Monoclinic La2ZnPtO6 from first principles

The starting structure is a calculated one from the Open Quantum Materials Database.

Structure relaxed by r2SCAN in our DFT code. Also run on that structure: the hybrid HSE06 (VASP). Relaxed separately: PBEsol (our DFT code).

Computing times, on virtual CPUs of a shared AMD EPYC server
Method | k-points | One run
r2SCAN (our DFT code) | 5×4×3 | 1.9 min on 1 CPU
r2SCAN (VASP) | 5×4×3 | not given
PBEsol (our DFT code) | 5×4×3 | 64 s on 1 CPU
rMS-RPBEl (VASP) | 5×4×3 | not given
r2SCAN+D3(BJ) (our DFT code) | 5×4×3 | 1.7 min on 6 CPUs
HISS (our DFT code) | 3×3×2 | 2.2 min on 1 CPU
HSE06 (VASP) | 3×3×2 | not given
One run is the wall time to compute the 20-atom cell from scratch, at fixed geometry with those k-points, plus any analysis of its bands, orbitals and charges, which differs between methods. Semilocal runs correct the energies, forces and stresses of HISS (our DFT code) and HSE06 (VASP) for a coarse k-mesh, and a single run's time leaves them out.

Spin-orbit coupling is left out of the properties listed below, though the crystal holds Pt. The HSE06 k-mesh is coarse, which can put its gap about 0.1 eV off.

Property | r2SCAN | HSE06 | PBEsol
Band gap (eV) | 2.10 | 3.34 | 1.70
Formation energy (eV/atom) | −2.460 | n/a | −2.284
Volume per atom (Å³) | 12.63 | n/a | 12.45
Bulk modulus (GPa) | n/a | n/a | 165
Harmonic-mean hole mass (m_e) | 1.88 | n/a | 1.77

In r2SCAN the gap is nearly direct; the valence edge is mainly O p and Pt d; the conduction edge is mainly Pt d and O p. The hybrid HISS in our DFT code disagrees on the band gap, giving 4.28 eV.

At 0 K, PBEsol finds no imaginary vibration at the zone centre.

The crystal is monoclinic (P21/c). Its primitive cell in POSCAR format:
La2ZnPtO6
1.0
5.5899 0 0.0018
0 5.7009 0
-5.5909 0 7.9273
O Zn La Pt
12 2 4 2
Direct
0.6598 0.9787 0.7475
0.3402 0.0213 0.2525
0.3402 0.4787 0.7525
0.6598 0.5213 0.2475
0.1626 0.2963 0.9536
0.8374 0.7037 0.0464
0.8374 0.7963 0.5464
0.1626 0.2037 0.4536
0.2513 0.7894 0.9525
0.7487 0.2106 0.0475
0.7487 0.2894 0.5475
0.2513 0.7106 0.4525
0 0 0
0 0.5 0.5
0.7617 0.9505 0.2505
0.2383 0.0495 0.7495
0.2383 0.4505 0.2495
0.7617 0.5495 0.7505
0.5 0 0.5
0.5 0.5 0